Relaxed structures: LiO

Films of LiO with (11-20) faces were cut to different thicknesses. Each has the bulk's composition, and bare surfaces. The in-plane lattice was held at the bulk's, and all atoms relaxed.

LiO (P-6m2), relaxed in r2SCAN+D4:
{"group": "P-6m2", "cell": {"a": 3.086, "c": 3.929}, "sites": [["Li", "1a", 0, 0, 0], ["Li", "1d", "1/3", "2/3", 0.5], ["O", "2i", "2/3", "1/3", 0.1939]]}

The (11-20) surface of LiO (P-6m2), 4.7 Å film, relaxed in HSE06:
12
Lattice="3.9412 0 0 0 5.3699 0 0 0 16.1062" pbc="T T F"
O 0.738 4.529 6.546
O 3.203 4.529 6.546
Li 1.971 0.538 6.644
Li 0 2.882 6.622
Li 0 0.005 8.053
O 0.749 1.804 8.053
O 3.193 1.804 8.053
Li 1.971 3.65 8.053
Li 1.971 0.538 9.462
Li 0 2.882 9.485
O 0.738 4.529 9.561
O 3.203 4.529 9.561

The (11-20) surface of LiO (P-6m2), 4.7 Å film, relaxed in PBEsol:
12
Lattice="3.9218 0 0 0 5.38 0 0 0 16.1062" pbc="T T F"
O 0.749 4.534 6.538
O 3.173 4.534 6.538
Li 0 2.882 6.609
Li 1.961 0.56 6.657
O 0.761 1.802 8.053
O 3.161 1.802 8.053
Li 1.961 3.664 8.053
Li 0 5.372 8.053
Li 1.961 0.56 9.449
Li 0 2.882 9.497
O 0.749 4.534 9.568
O 3.173 4.534 9.568

The (11-20) surface of LiO (P-6m2), 4.7 Å film, relaxed in r2SCAN:
12
Lattice="3.9395 0 0 0 5.3642 0 0 0 16.1062" pbc="T T F"
O 0.753 4.52 6.547
O 3.187 4.52 6.547
Li 1.97 0.559 6.65
Li 0 2.873 6.611
O 0.764 1.798 8.053
O 3.176 1.798 8.053
Li 1.97 3.648 8.053
Li 0 5.362 8.053
Li 1.97 0.559 9.457
Li 0 2.873 9.495
O 0.753 4.52 9.559
O 3.187 4.52 9.559

The (11-20) surface of LiO (P-6m2), 4.7 Å film, relaxed in r2SCAN+D4:
12
Lattice="3.9305 0 0 0 5.3477 0 0 0 16.1062" pbc="T T F"
O 0.753 4.507 6.547
O 3.178 4.507 6.547
Li 0 2.861 6.607
Li 1.965 0.562 6.652
O 0.763 1.793 8.053
O 3.167 1.793 8.053
Li 1.965 3.634 8.053
Li 0 5.343 8.053
Li 1.965 0.562 9.454
Li 0 2.861 9.499
O 0.753 4.507 9.559
O 3.178 4.507 9.559

The (11-20) surface of LiO (P-6m2), 6.2 Å film, relaxed in HSE06:
16
Lattice="3.9412 0 0 0 5.3699 0 0 0 17.6592" pbc="T T F"
Li 0 2.885 6.472
O 0.736 4.53 6.653
O 3.205 4.53 6.653
Li 1.971 0.574 6.779
Li 1.971 3.518 7.848
O 0.745 1.818 7.874
O 3.196 1.818 7.874
Li 0 0.015 8.189
Li 0 2.7 9.47
Li 1.971 0.834 9.811
O 0.745 4.503 9.785
O 3.196 4.503 9.785
Li 1.971 3.259 10.88
O 0.736 1.845 11.006
O 3.205 1.845 11.006
Li 0 0.201 11.188

The (11-20) surface of LiO (P-6m2), 6.2 Å film, relaxed in PBEsol:
16
Lattice="3.9218 0 0 0 5.38 0 0 0 17.6592" pbc="T T F"
Li 0 2.885 6.476
O 0.747 4.535 6.645
O 3.175 4.535 6.645
Li 1.961 0.584 6.765
O 0.757 1.813 7.889
O 3.165 1.813 7.889
Li 1.961 3.554 7.901
Li 0 0.008 8.183
Li 0 2.698 9.477
Li 1.961 0.864 9.759
O 0.757 4.503 9.77
O 3.165 4.503 9.77
Li 1.961 3.274 10.895
O 0.747 1.845 11.014
O 3.175 1.845 11.014
Li 0 0.195 11.183

The (11-20) surface of LiO (P-6m2), 6.2 Å film, relaxed in r2SCAN:
16
Lattice="3.9395 0 0 0 5.3642 0 0 0 17.6592" pbc="T T F"
Li 0 2.874 6.487
O 0.75 4.52 6.653
O 3.189 4.52 6.653
Li 1.97 0.583 6.764
O 0.76 1.808 7.898
O 3.179 1.808 7.898
Li 1.97 3.543 7.904
Li 0 0.011 8.18
Li 0 2.693 9.48
Li 1.97 0.861 9.755
O 0.76 4.491 9.761
O 3.179 4.491 9.761
Li 1.97 3.265 10.896
O 0.75 1.838 11.006
O 3.189 1.838 11.006
Li 0 0.192 11.173

The (11-20) surface of LiO (P-6m2), 6.2 Å film, relaxed in r2SCAN+D4:
16
Lattice="3.9305 0 0 0 5.3477 0 0 0 17.6592" pbc="T T F"
Li 0 2.862 6.488
O 0.75 4.506 6.653
O 3.18 4.506 6.653
Li 1.965 0.584 6.765
O 0.76 1.803 7.903
O 3.17 1.803 7.903
Li 1.965 3.534 7.91
Li 0 0.01 8.179
Li 0 2.684 9.48
Li 1.965 0.86 9.75
O 0.76 4.477 9.757
O 3.17 4.477 9.757
Li 1.965 3.258 10.894
O 0.75 1.832 11.006
O 3.18 1.832 11.006
Li 0 0.188 11.171

The (11-20) surface of LiO (P-6m2), 7.8 Å film, relaxed in HSE06:
20
Lattice="3.9412 0 0 0 5.3699 0 0 0 19.2123" pbc="T T F"
Li 0 2.874 6.58
O 0.738 4.523 6.583
O 3.203 4.523 6.583
Li 1.971 0.551 6.705
O 0.747 1.798 7.995
O 3.194 1.798 7.995
Li 1.971 3.612 7.991
Li 0 0.001 8.084
Li 1.971 0.877 9.606
Li 0 2.699 9.606
O 0.748 4.487 9.606
O 3.193 4.487 9.606
Li 0 0.001 11.128
O 0.747 1.798 11.217
O 3.194 1.798 11.217
Li 1.971 3.612 11.221
Li 1.971 0.551 12.507
Li 0 2.874 12.632
O 0.738 4.523 12.629
O 3.203 4.523 12.629

The (11-20) surface of LiO (P-6m2), 7.8 Å film, relaxed in PBEsol:
20
Lattice="3.9218 0 0 0 5.38 0 0 0 19.2123" pbc="T T F"
Li 0 2.876 6.564
O 0.749 4.53 6.574
O 3.173 4.53 6.574
Li 1.961 0.569 6.708
O 0.759 1.799 7.992
O 3.163 1.799 7.992
Li 1.961 3.623 7.996
Li 0 5.376 8.082
Li 1.961 0.882 9.606
Li 0 2.7 9.606
O 0.76 4.49 9.606
O 3.162 4.49 9.606
Li 0 5.376 11.13
O 0.759 1.799 11.22
O 3.163 1.799 11.22
Li 1.961 3.623 11.216
Li 1.961 0.569 12.504
Li 0 2.876 12.649
O 0.749 4.53 12.638
O 3.173 4.53 12.638

The (11-20) surface of LiO (P-6m2), 7.8 Å film, relaxed in r2SCAN:
20
Lattice="3.9395 0 0 0 5.3642 0 0 0 19.2123" pbc="T T F"
Li 0 2.865 6.574
O 0.753 4.515 6.587
O 3.187 4.515 6.587
Li 1.97 0.568 6.707
O 0.762 1.794 8
O 3.177 1.794 8
Li 1.97 3.609 8.001
Li 0 5.363 8.087
Li 1.97 0.882 9.606
Li 0 2.695 9.606
O 0.763 4.479 9.606
O 3.176 4.479 9.606
Li 0 5.363 11.126
O 0.762 1.794 11.212
O 3.177 1.794 11.212
Li 1.97 3.609 11.211
Li 1.97 0.568 12.505
Li 0 2.865 12.639
O 0.753 4.515 12.625
O 3.187 4.515 12.625

The (11-20) surface of LiO (P-6m2), 7.8 Å film, relaxed in r2SCAN+D4:
20
Lattice="3.9305 0 0 0 5.3477 0 0 0 19.2123" pbc="T T F"
Li 0 2.854 6.575
O 0.752 4.501 6.591
O 3.178 4.501 6.591
Li 1.965 0.57 6.714
O 0.762 1.789 8.004
O 3.169 1.789 8.004
Li 1.965 3.597 8.005
Li 0 5.345 8.09
Li 1.965 0.879 9.606
Li 0 2.686 9.606
O 0.763 4.465 9.606
O 3.167 4.465 9.606
Li 0 5.345 11.123
O 0.762 1.789 11.208
O 3.169 1.789 11.208
Li 1.965 3.597 11.208
Li 1.965 0.57 12.499
Li 0 2.854 12.638
O 0.752 4.501 12.622
O 3.178 4.501 12.622

The (11-20) surface of LiO (P-6m2), 9.3 Å film, relaxed in HSE06:
24
Lattice="3.9412 0 0 0 5.3699 0 0 0 20.7654" pbc="T T F"
Li 0 2.878 6.518
O 0.738 4.526 6.618
O 3.204 4.526 6.618
Li 1.971 0.565 6.744
O 0.747 1.805 7.927
O 3.195 1.805 7.927
Li 1.971 3.573 7.924
Li 0 0.006 8.135
Li 0 2.697 9.511
Li 1.971 0.857 9.706
O 0.746 4.491 9.687
O 3.196 4.491 9.687
O 0.746 1.806 11.079
O 3.196 1.806 11.079
Li 1.971 3.541 11.059
Li 0 0.012 11.255
Li 0 2.691 12.63
Li 1.971 0.888 12.842
O 0.747 4.49 12.838
O 3.195 4.49 12.838
Li 1.971 3.25 14.022
O 0.738 1.841 14.148
O 3.204 1.841 14.148
Li 0 0.193 14.248

The (11-20) surface of LiO (P-6m2), 9.3 Å film, relaxed in PBEsol:
24
Lattice="3.9218 0 0 0 5.38 0 0 0 20.7654" pbc="T T F"
Li 0 2.878 6.515
O 0.748 4.531 6.609
O 3.174 4.531 6.609
Li 1.961 0.578 6.736
O 0.758 1.803 7.936
O 3.164 1.803 7.936
Li 1.961 3.596 7.955
Li 0 0 8.13
Li 0 2.699 9.519
Li 1.961 0.872 9.676
O 0.757 4.494 9.68
O 3.164 4.494 9.68
O 0.757 1.804 11.085
O 3.164 1.804 11.085
Li 1.961 3.562 11.09
Li 0 0.009 11.246
Li 0 2.69 12.635
Li 1.961 0.906 12.81
O 0.758 4.493 12.829
O 3.164 4.493 12.829
Li 1.961 3.268 14.03
O 0.748 1.841 14.157
O 3.174 1.841 14.157
Li 0 0.188 14.25

The (11-20) surface of LiO (P-6m2), 9.3 Å film, relaxed in r2SCAN:
24
Lattice="3.9395 0 0 0 5.3642 0 0 0 20.7654" pbc="T T F"
Li 0 2.867 6.531
O 0.752 4.516 6.623
O 3.188 4.516 6.623
Li 1.97 0.575 6.739
O 0.762 1.798 7.95
O 3.178 1.798 7.95
Li 1.97 3.583 7.965
Li 0 0.002 8.135
Li 0 2.693 9.528
Li 1.97 0.874 9.674
O 0.761 4.482 9.68
O 3.178 4.482 9.68
O 0.761 1.8 11.086
O 3.178 1.8 11.086
Li 1.97 3.556 11.091
Li 0 0.011 11.237
Li 0 2.684 12.63
Li 1.97 0.901 12.8
O 0.762 4.48 12.815
O 3.178 4.48 12.815
Li 1.97 3.257 14.027
O 0.752 1.834 14.142
O 3.188 1.834 14.142
Li 0 0.185 14.234

The (11-20) surface of LiO (P-6m2), 9.3 Å film, relaxed in r2SCAN+D4:
24
Lattice="3.9305 0 0 0 5.3477 0 0 0 20.7654" pbc="T T F"
Li 0 2.855 6.536
O 0.752 4.501 6.629
O 3.179 4.501 6.629
Li 1.965 0.577 6.746
O 0.761 1.792 7.958
O 3.169 1.792 7.958
Li 1.965 3.572 7.974
Li 0 0.001 8.14
Li 0 2.685 9.532
Li 1.965 0.872 9.674
O 0.761 4.468 9.68
O 3.17 4.468 9.68
O 0.761 1.794 11.085
O 3.17 1.794 11.085
Li 1.965 3.546 11.092
Li 0 0.011 11.234
Li 0 2.675 12.625
Li 1.965 0.899 12.792
O 0.761 4.466 12.807
O 3.169 4.466 12.807
Li 1.965 3.251 14.019
O 0.752 1.828 14.136
O 3.179 1.828 14.136
Li 0 0.181 14.229
